Relaxed structures: MgPt9Al2

In MgPt9Al2, one Al atom in 8 was replaced by Si, Ga or Cd. All runs used one cell of 48 atoms, in which the atoms and the lattice relaxed.

MgPt9Al2 (P4/mmm), relaxed in r2SCAN:
{"group": "P4/mmm", "cell": {"a": 3.904, "c": 11.699}, "sites": [["Al", "2g", 0, 0, 0.3325], ["Mg", "1a", 0, 0, 0], ["Pt", "1c", 0.5, 0.5, 0], ["Pt", "2e", 0, 0.5, 0.5], ["Pt", "2h", 0.5, 0.5, 0.3354], ["Pt", "4i", 0, 0.5, 0.1707]]}

MgPt9Al2 (P4/mmm), relaxed in PBEsol:
{"group": "P4/mmm", "cell": {"a": 3.887, "c": 11.652}, "sites": [["Al", "2g", 0, 0, 0.3325], ["Mg", "1a", 0, 0, 0], ["Pt", "1c", 0.5, 0.5, 0], ["Pt", "2e", 0, 0.5, 0.5], ["Pt", "2h", 0.5, 0.5, 0.3353], ["Pt", "4i", 0, 0.5, 0.1704]]}

MgPt9Al2 (P4/mmm), relaxed in HSE06:
{"group": "P4/mmm", "cell": {"a": 3.895, "c": 11.665}, "sites": [["Al", "2g", 0, 0, 0.3326], ["Mg", "1a", 0, 0, 0], ["Pt", "1c", 0.5, 0.5, 0], ["Pt", "2e", 0, 0.5, 0.5], ["Pt", "2h", 0.5, 0.5, 0.3355], ["Pt", "4i", 0, 0.5, 0.1708]]}

Si substituting for Al in MgPt9Al2 (P4/mmm), 1 in 8, relaxed in r2SCAN:
{"group": "I4mm", "cell": {"a": 7.798, "c": 23.504}, "sites": [["Al", "2a", 0, 0, 0.3343], ["Al", "2a", 0, 0, 0.6662], ["Al", "2a", 0, 0, 0.8338], ["Al", "4b", 0, 0.5, 0.1674], ["Al", "4b", 0, 0.5, 0.334], ["Mg", "2a", 0, 0, 0.5011], ["Mg", "2a", 0, 0, 0.9993], ["Mg", "4b", 0, 0.5, 0.4988], ["Pt", "8c", 0.2308, 0.2308, 0.169], ["Pt", "8c", 0.2405, 0.2405, 0.8327], ["Pt", "8c", 0.247, 0.247, 0.5], ["Pt", "8d", 0, 0.2485, 0.5887], ["Pt", "8d", 0, 0.2486, 0.7454], ["Pt", "8d", 0, 0.2489, 0.4136], ["Pt", "8d", 0, 0.2511, 0.9161], ["Pt", "8d", 0, 0.2533, 0.2564], ["Pt", "8d", 0, 0.2551, 0.0823], ["Si", "2a", 0, 0, 0.1482]]}

Si substituting for Al in MgPt9Al2 (P4/mmm), 1 in 8, relaxed in PBEsol:
{"group": "I4mm", "cell": {"a": 7.767, "c": 23.339}, "sites": [["Al", "2a", 0, 0, 0.3346], ["Al", "2a", 0, 0, 0.6661], ["Al", "2a", 0, 0, 0.834], ["Al", "4b", 0, 0.5, 0.1672], ["Al", "4b", 0, 0.5, 0.3333], ["Mg", "2a", 0, 0, 0.5006], ["Mg", "2a", 0, 0, 0.9993], ["Mg", "4b", 0, 0.5, 0.4995], ["Pt", "8c", 0.2422, 0.2422, 0.1683], ["Pt", "8c", 0.2468, 0.2468, 0.8325], ["Pt", "8c", 0.2488, 0.2488, 0.5002], ["Pt", "8d", 0, 0.2492, 0.7483], ["Pt", "8d", 0, 0.2498, 0.4145], ["Pt", "8d", 0, 0.2498, 0.5867], ["Pt", "8d", 0, 0.2505, 0.9152], ["Pt", "8d", 0, 0.2506, 0.2525], ["Pt", "8d", 0, 0.2518, 0.0841], ["Si", "2a", 0, 0, 0.1562]]}

Si substituting for Al in MgPt9Al2 (P4/mmm), 1 in 8, relaxed in HSE06:
{"group": "I4mm", "cell": {"a": 7.777, "c": 23.433}, "sites": [["Al", "2a", 0, 0, 0.3345], ["Al", "2a", 0, 0, 0.6662], ["Al", "2a", 0, 0, 0.8335], ["Al", "4b", 0, 0.5, 0.1674], ["Al", "4b", 0, 0.5, 0.3337], ["Mg", "2a", 0, 0, 0.5011], ["Mg", "2a", 0, 0, 0.9991], ["Mg", "4b", 0, 0.5, 0.4991], ["Pt", "8c", 0.2317, 0.2317, 0.1688], ["Pt", "8c", 0.2419, 0.2419, 0.8327], ["Pt", "8c", 0.2478, 0.2478, 0.5], ["Pt", "8d", 0, 0.2483, 0.5885], ["Pt", "8d", 0, 0.2485, 0.7457], ["Pt", "8d", 0, 0.2487, 0.4139], ["Pt", "8d", 0, 0.2513, 0.9157], ["Pt", "8d", 0, 0.253, 0.2558], ["Pt", "8d", 0, 0.2544, 0.0825], ["Si", "2a", 0, 0, 0.1506]]}

Ga substituting for Al in MgPt9Al2 (P4/mmm), 1 in 8, relaxed in r2SCAN:
{"group": "I4mm", "cell": {"a": 7.811, "c": 23.41}, "sites": [["Al", "2a", 0, 0, 0.3338], ["Al", "2a", 0, 0, 0.6661], ["Al", "2a", 0, 0, 0.8338], ["Al", "4b", 0, 0.5, 0.1664], ["Al", "4b", 0, 0.5, 0.3334], ["Ga", "2a", 0, 0, 0.1664], ["Mg", "2a", 0, 0, 0.4999], ["Mg", "2a", 0, 0, 0.9999], ["Mg", "4b", 0, 0.5, 0.5], ["Pt", "8c", 0.2483, 0.2483, 0.6677], ["Pt", "8c", 0.2498, 0.2498, 0.3325], ["Pt", "8c", 0.2499, 0.2499, 0.9999], ["Pt", "8d", 0, 0.2495, 0.7503], ["Pt", "8d", 0, 0.2498, 0.5851], ["Pt", "8d", 0, 0.25, 0.9145], ["Pt", "8d", 0, 0.2501, 0.4147], ["Pt", "8d", 0, 0.2512, 0.0851], ["Pt", "8d", 0, 0.2513, 0.2503]]}

Ga substituting for Al in MgPt9Al2 (P4/mmm), 1 in 8, relaxed in PBEsol:
{"group": "I4mm", "cell": {"a": 7.775, "c": 23.324}, "sites": [["Al", "2a", 0, 0, 0.3338], ["Al", "2a", 0, 0, 0.6661], ["Al", "2a", 0, 0, 0.8338], ["Al", "4b", 0, 0.5, 0.1663], ["Al", "4b", 0, 0.5, 0.3335], ["Ga", "2a", 0, 0, 0.1664], ["Mg", "2a", 0, 0, 0.4999], ["Mg", "2a", 0, 0, 0], ["Mg", "4b", 0, 0.5, 0.5], ["Pt", "8c", 0.2484, 0.2484, 0.6677], ["Pt", "8c", 0.2498, 0.2498, 0.3325], ["Pt", "8c", 0.2499, 0.2499, 0.9999], ["Pt", "8d", 0, 0.2496, 0.7503], ["Pt", "8d", 0, 0.2498, 0.585], ["Pt", "8d", 0, 0.25, 0.9147], ["Pt", "8d", 0, 0.2501, 0.4148], ["Pt", "8d", 0, 0.251, 0.085], ["Pt", "8d", 0, 0.2512, 0.2503]]}

Ga substituting for Al in MgPt9Al2 (P4/mmm), 1 in 8, relaxed in HSE06:
{"group": "I4mm", "cell": {"a": 7.791, "c": 23.351}, "sites": [["Al", "2a", 0, 0, 0.3338], ["Al", "2a", 0, 0, 0.6661], ["Al", "2a", 0, 0, 0.8338], ["Al", "4b", 0, 0.5, 0.1664], ["Al", "4b", 0, 0.5, 0.3335], ["Ga", "2a", 0, 0, 0.1665], ["Mg", "2a", 0, 0, 0.4999], ["Mg", "2a", 0, 0, 0], ["Mg", "4b", 0, 0.5, 0.5], ["Pt", "8c", 0.2483, 0.2483, 0.6678], ["Pt", "8c", 0.2497, 0.2497, 0.3324], ["Pt", "8c", 0.2499, 0.2499, 0.9999], ["Pt", "8d", 0, 0.2495, 0.7503], ["Pt", "8d", 0, 0.2498, 0.5851], ["Pt", "8d", 0, 0.25, 0.9145], ["Pt", "8d", 0, 0.2501, 0.4147], ["Pt", "8d", 0, 0.2512, 0.0851], ["Pt", "8d", 0, 0.2514, 0.2503]]}

Cd substituting for Al in MgPt9Al2 (P4/mmm), 1 in 8, relaxed in r2SCAN:
{"group": "I4mm", "cell": {"a": 7.829, "c": 23.455}, "sites": [["Al", "2a", 0, 0, 0.3317], ["Al", "2a", 0, 0, 0.6657], ["Al", "2a", 0, 0, 0.8339], ["Al", "4b", 0, 0.5, 0.166], ["Al", "4b", 0, 0.5, 0.3345], ["Cd", "2a", 0, 0, 0.1677], ["Mg", "2a", 0, 0, 0.0011], ["Mg", "2a", 0, 0, 0.4994], ["Mg", "4b", 0, 0.5, 0.4991], ["Pt", "8c", 0.2443, 0.2443, 0.6677], ["Pt", "8c", 0.2494, 0.2494, 0.833], ["Pt", "8c", 0.2498, 0.2498, 0.4994], ["Pt", "8d", 0, 0.2477, 0.751], ["Pt", "8d", 0, 0.2486, 0.5842], ["Pt", "8d", 0, 0.2493, 0.4144], ["Pt", "8d", 0, 0.2495, 0.9148], ["Pt", "8d", 0, 0.2556, 0.0839], ["Pt", "8d", 0, 0.2571, 0.2518]]}

Cd substituting for Al in MgPt9Al2 (P4/mmm), 1 in 8, relaxed in PBEsol:
{"group": "I4mm", "cell": {"a": 7.794, "c": 23.363}, "sites": [["Al", "2a", 0, 0, 0.3321], ["Al", "2a", 0, 0, 0.6658], ["Al", "2a", 0, 0, 0.8339], ["Al", "4b", 0, 0.5, 0.166], ["Al", "4b", 0, 0.5, 0.3344], ["Cd", "2a", 0, 0, 0.1676], ["Mg", "2a", 0, 0, 0.0009], ["Mg", "2a", 0, 0, 0.4995], ["Mg", "4b", 0, 0.5, 0.4992], ["Pt", "8c", 0.2447, 0.2447, 0.6676], ["Pt", "8c", 0.2497, 0.2497, 0.833], ["Pt", "8c", 0.2499, 0.2499, 0.4994], ["Pt", "8d", 0, 0.2479, 0.751], ["Pt", "8d", 0, 0.2488, 0.5841], ["Pt", "8d", 0, 0.2494, 0.4146], ["Pt", "8d", 0, 0.2495, 0.9149], ["Pt", "8d", 0, 0.255, 0.0839], ["Pt", "8d", 0, 0.2565, 0.2516]]}

Cd substituting for Al in MgPt9Al2 (P4/mmm), 1 in 8, relaxed in HSE06:
{"group": "I4mm", "cell": {"a": 7.81, "c": 23.391}, "sites": [["Al", "2a", 0, 0, 0.3315], ["Al", "2a", 0, 0, 0.6657], ["Al", "2a", 0, 0, 0.834], ["Al", "4b", 0, 0.5, 0.166], ["Al", "4b", 0, 0.5, 0.3345], ["Cd", "2a", 0, 0, 0.1678], ["Mg", "2a", 0, 0, 0.0012], ["Mg", "2a", 0, 0, 0.4993], ["Mg", "4b", 0, 0.5, 0.4991], ["Pt", "8c", 0.2442, 0.2442, 0.6677], ["Pt", "8c", 0.249, 0.249, 0.833], ["Pt", "8c", 0.2497, 0.2497, 0.4993], ["Pt", "8d", 0, 0.2475, 0.751], ["Pt", "8d", 0, 0.2484, 0.5841], ["Pt", "8d", 0, 0.2492, 0.4143], ["Pt", "8d", 0, 0.2496, 0.9149], ["Pt", "8d", 0, 0.2558, 0.0839], ["Pt", "8d", 0, 0.2573, 0.2519]]}
